Monoclinic Sn3MoSe6Te2 from first principles

Sn3MoSe6Te2 was modelled from W3MoSe6Te2 (Pm; itself made from WSe2 by substitution) by replacing W by Sn.

Method
rev-vdW-DF2: plane-wave DFT (VASP), gave the structure
r2SCAN: meta-GGA DFT (GPAW), at the rev-vdW-DF2 geometry

Computing times, on virtual CPUs of a shared server
Method | k-points | One run
rev-vdW-DF2 (VASP) | 5×9×2 | not given
r2SCAN (GPAW) | 5×9×2 | 10 min on 8 CPUs
HSEsol (VASP) | 3×5×1 | not given
One run is the wall time to compute the 12-atom cell from scratch, at fixed geometry with those k-points, plus any analysis of its bands, orbitals and charges, which differs between methods.

An atom moved by 1.1 Å as the cell relaxed, so its bonds may not be those that it was built with. The cell's proportions changed by 36% as it relaxed. The density of states is a broadened average over interpolated bands, and can be 20% or more from the value at the Fermi level itself.

Structure
The crystal is monoclinic (Pm). Its primitive cell in extended XYZ format, in Å:
12
Lattice="6.89 0 0.5637 0 3.7538 0 1.2661 0 12.2451" pbc="T T T"
Se 6.999 1.877 11.354
Se 2.668 1.877 4.911
Se 7.403 1.877 8.055
Se 0.555 1.877 1.517
Se 3.064 0 10.921
Se 6.105 0 5.238
Mo 2.189 1.877 9.413
Te 3.37 0 7.708
Te 4.023 0 1.487
Sn 5.101 1.877 3.541
Sn 5.856 0 9.506
Sn 1.602 0 3.202

Properties
Property | Method and value
Formation energy (eV/atom) | rev-vdW-DF2 gives −0.219
Volume per atom (Å³) | rev-vdW-DF2 gives 26.17
Density of states within 0.4 eV of E_F (states/eV per atom) | rev-vdW-DF2 gives 0.47, r2SCAN gives 0.39

It has no band gap in rev-vdW-DF2, and the states at the Fermi level are mainly Se p and Mo d.